Relaxed structures: Fe3Co4PtPd4

Biaxial strain was applied to Fe3Co4PtPd4 in the (010) plane. Positive strain is tensile. Indices refer to the conventional cell of the ordered crystal (Pmm2). On the tetragonal axes of the simpler crystal in which Fe and Co aren't told apart, (010) is of the type {100}. The atoms and the rest of the lattice relaxed, so that the only stress is the imposed one.

Fe3Co4PtPd4 (Pmm2), spin-polarized, relaxed in PBEsol (VASP):
{"group": "Pmm2", "cell": {"a": 3.709, "b": 3.713, "c": 10.975}, "sites": [["Co", "1b", 0, 0.5, 0.5012], ["Co", "1d", 0.5, 0.5, 0.3405], ["Co", "1d", 0.5, 0.5, 0.6593], ["Co", "1d", 0.5, 0.5, 0.9999], ["Fe", "1a", 0, 0, 0.3413], ["Fe", "1a", 0, 0, 0.6589], ["Fe", "1a", 0, 0, 0.9997], ["Pd", "1b", 0, 0.5, 0.83], ["Pd", "1c", 0.5, 0, 0.1705], ["Pd", "1c", 0.5, 0, 0.5001], ["Pd", "1c", 0.5, 0, 0.8292], ["Pt", "1b", 0, 0.5, 0.1693]]}

Fe3Co4PtPd4 (Pmm2), -0.75% biaxial strain in the (010) plane, spin-polarized, relaxed in PBEsol (VASP):
{"group": "Pmm2", "cell": {"a": 3.681, "b": 3.745, "c": 10.892}, "sites": [["Co", "1b", 0, 0.5, 0.5013], ["Co", "1d", 0.5, 0.5, 0.341], ["Co", "1d", 0.5, 0.5, 0.6589], ["Co", "1d", 0.5, 0.5, 0.9998], ["Fe", "1a", 0, 0, 0.3411], ["Fe", "1a", 0, 0, 0.6592], ["Fe", "1a", 0, 0, 0.9997], ["Pd", "1b", 0, 0.5, 0.8299], ["Pd", "1c", 0.5, 0, 0.1704], ["Pd", "1c", 0.5, 0, 0.5001], ["Pd", "1c", 0.5, 0, 0.8292], ["Pt", "1b", 0, 0.5, 0.1694]]}

Fe3Co4PtPd4 (Pmm2), -1.5% biaxial strain in the (010) plane, spin-polarized, relaxed in PBEsol (VASP):
{"group": "Pmm2", "cell": {"a": 3.653, "b": 3.778, "c": 10.81}, "sites": [["Co", "1b", 0, 0.5, 0.5013], ["Co", "1d", 0.5, 0.5, 0.3415], ["Co", "1d", 0.5, 0.5, 0.6585], ["Co", "1d", 0.5, 0.5, 0.9997], ["Fe", "1a", 0, 0, 0.3408], ["Fe", "1a", 0, 0, 0.6595], ["Fe", "1a", 0, 0, 0.9997], ["Pd", "1b", 0, 0.5, 0.8298], ["Pd", "1c", 0.5, 0, 0.1704], ["Pd", "1c", 0.5, 0, 0.5001], ["Pd", "1c", 0.5, 0, 0.8292], ["Pt", "1b", 0, 0.5, 0.1695]]}

Fe3Co4PtPd4 (Pmm2), -2.25% biaxial strain in the (010) plane, spin-polarized, relaxed in PBEsol (VASP):
{"group": "Pmm2", "cell": {"a": 3.625, "b": 3.811, "c": 10.727}, "sites": [["Co", "1b", 0, 0.5, 0.5013], ["Co", "1d", 0.5, 0.5, 0.3419], ["Co", "1d", 0.5, 0.5, 0.658], ["Co", "1d", 0.5, 0.5, 0.9997], ["Fe", "1a", 0, 0, 0.3405], ["Fe", "1a", 0, 0, 0.6598], ["Fe", "1a", 0, 0, 0.9997], ["Pd", "1b", 0, 0.5, 0.8297], ["Pd", "1c", 0.5, 0, 0.1703], ["Pd", "1c", 0.5, 0, 0.5001], ["Pd", "1c", 0.5, 0, 0.8293], ["Pt", "1b", 0, 0.5, 0.1696]]}

Fe3Co4PtPd4 (Pmm2), -2.25% biaxial strain in the (010) plane, other dimensions held, spin-polarized, relaxed in PBEsol (VASP):
{"group": "Pmm2", "cell": {"a": 3.625, "b": 3.712, "c": 10.727}, "sites": [["Co", "1b", 0, 0.5, 0.5012], ["Co", "1d", 0.5, 0.5, 0.3414], ["Co", "1d", 0.5, 0.5, 0.6588], ["Co", "1d", 0.5, 0.5, 0.9995], ["Fe", "1a", 0, 0, 0.3413], ["Fe", "1a", 0, 0, 0.6593], ["Fe", "1a", 0, 0, 0.9994], ["Pd", "1b", 0, 0.5, 0.8297], ["Pd", "1c", 0.5, 0, 0.1704], ["Pd", "1c", 0.5, 0, 0.5002], ["Pd", "1c", 0.5, 0, 0.8292], ["Pt", "1b", 0, 0.5, 0.1696]]}
